Relaxed structures: YSc2Al6

Films of YSc2Al6 with (10-10) faces were cut to different thicknesses. Each has the bulk's composition, and bare surfaces. Indices refer to the conventional cell of the ordered crystal (P6/mmm). On the hexagonal axes of the simpler crystal in which Sc and Y aren't told apart, (10-10) is of the type {11-20}. The in-plane lattice was held at the bulk's, and all atoms relaxed.

YSc2Al6 (P6/mmm), relaxed in PBEsol:
{"group": "P6/mmm", "cell": {"a": 7.731, "c": 3.28}, "sites": [["Al", "6k", 0, 0.3362, 0.5], ["Sc", "2c", "1/3", "2/3", 0], ["Y", "1a", 0, 0, 0]]}

The (10-10) surface of YSc2Al6 (P6/mmm), 6.7 Å film, relaxed in r2SCAN:
9
Lattice="3.3257 0 0 0 7.7501 0 0 0 17.5022" pbc="T T F"
Al 1.663 2.482 6.368
Al 1.663 5.268 6.368
Sc 0 0 6.611
Al 1.663 1.284 8.751
Y 0 3.875 8.751
Al 1.663 6.466 8.751
Sc 0 0 10.892
Al 1.663 2.482 11.135
Al 1.663 5.268 11.135

The (10-10) surface of YSc2Al6 (P6/mmm), 6.7 Å film, relaxed in PBEsol:
9
Lattice="3.2802 0 0 0 7.7309 0 0 0 17.5022" pbc="T T F"
Al 1.64 2.475 6.376
Al 1.64 5.256 6.376
Sc 0 0 6.619
Al 1.64 1.281 8.751
Y 0 3.865 8.751
Al 1.64 6.45 8.751
Sc 0 0 10.883
Al 1.64 2.475 11.126
Al 1.64 5.256 11.126

The (10-10) surface of YSc2Al6 (P6/mmm), 13.4 Å film, relaxed in r2SCAN:
18
Lattice="3.3257 0 0 0 7.7501 0 0 0 24.1976" pbc="T T F"
Al 1.663 2.475 6.316
Al 1.663 5.275 6.316
Sc 0 0 6.625
Al 1.663 1.279 8.729
Y 0 3.875 8.686
Al 1.663 6.471 8.729
Sc 0 0 10.996
Al 1.663 2.571 10.989
Al 1.663 5.18 10.989
Al 1.663 1.305 13.209
Sc 0 3.875 13.202
Al 1.663 6.446 13.209
Y 0 0 15.511
Al 1.663 2.596 15.469
Al 1.663 5.154 15.469
Sc 0 3.875 17.573
Al 1.663 1.4 17.881
Al 1.663 6.35 17.881

The (10-10) surface of YSc2Al6 (P6/mmm), 13.4 Å film, relaxed in PBEsol:
18
Lattice="3.2802 0 0 0 7.7309 0 0 0 24.1976" pbc="T T F"
Al 1.64 2.467 6.328
Al 1.64 5.264 6.328
Sc 0 0 6.641
Al 1.64 1.277 8.735
Y 0 3.865 8.694
Al 1.64 6.454 8.735
Sc 0 0 11.001
Al 1.64 2.565 10.99
Al 1.64 5.166 10.99
Al 1.64 1.301 13.208
Sc 0 3.865 13.197
Al 1.64 6.43 13.208
Y 0 0 15.504
Al 1.64 2.588 15.463
Al 1.64 5.142 15.463
Sc 0 3.865 17.557
Al 1.64 1.398 17.869
Al 1.64 6.333 17.869

The (10-10) surface of YSc2Al6 (P6/mmm), 20.1 Å film, relaxed in r2SCAN:
27
Lattice="3.3257 0 0 0 7.7501 0 0 0 30.893" pbc="T T F"
Al 1.663 2.474 6.316
Al 1.663 5.276 6.316
Sc 0 0 6.61
Al 1.663 1.276 8.721
Y 0 3.875 8.671
Al 1.663 6.474 8.721
Sc 0 0 11
Al 1.663 2.576 10.977
Al 1.663 5.174 10.977
Al 1.663 1.307 13.183
Sc 0 3.875 13.226
Al 1.663 6.443 13.183
Y 0 0 15.447
Al 1.663 2.605 15.447
Al 1.663 5.145 15.447
Al 1.663 1.307 17.71
Sc 0 3.875 17.667
Al 1.663 6.443 17.71
Sc 0 0 19.893
Al 1.663 2.576 19.916
Al 1.663 5.174 19.916
Al 1.663 1.276 22.172
Y 0 3.875 22.222
Al 1.663 6.474 22.172
Sc 0 0 24.283
Al 1.663 2.474 24.577
Al 1.663 5.276 24.577

The (10-10) surface of YSc2Al6 (P6/mmm), 20.1 Å film, relaxed in PBEsol:
27
Lattice="3.2802 0 0 0 7.7309 0 0 0 30.893" pbc="T T F"
Al 1.64 2.466 6.338
Al 1.64 5.264 6.338
Sc 0 0 6.638
Al 1.64 1.274 8.737
Y 0 3.865 8.688
Al 1.64 6.457 8.737
Sc 0 0 11.012
Al 1.64 2.57 10.987
Al 1.64 5.161 10.987
Al 1.64 1.303 13.191
Sc 0 3.865 13.23
Al 1.64 6.428 13.191
Y 0 0 15.447
Al 1.64 2.597 15.447
Al 1.64 5.134 15.447
Al 1.64 1.303 17.702
Sc 0 3.865 17.663
Al 1.64 6.428 17.702
Sc 0 0 19.881
Al 1.64 2.57 19.906
Al 1.64 5.161 19.906
Al 1.64 1.274 22.156
Y 0 3.865 22.205
Al 1.64 6.457 22.156
Sc 0 0 24.255
Al 1.64 2.466 24.555
Al 1.64 5.264 24.555
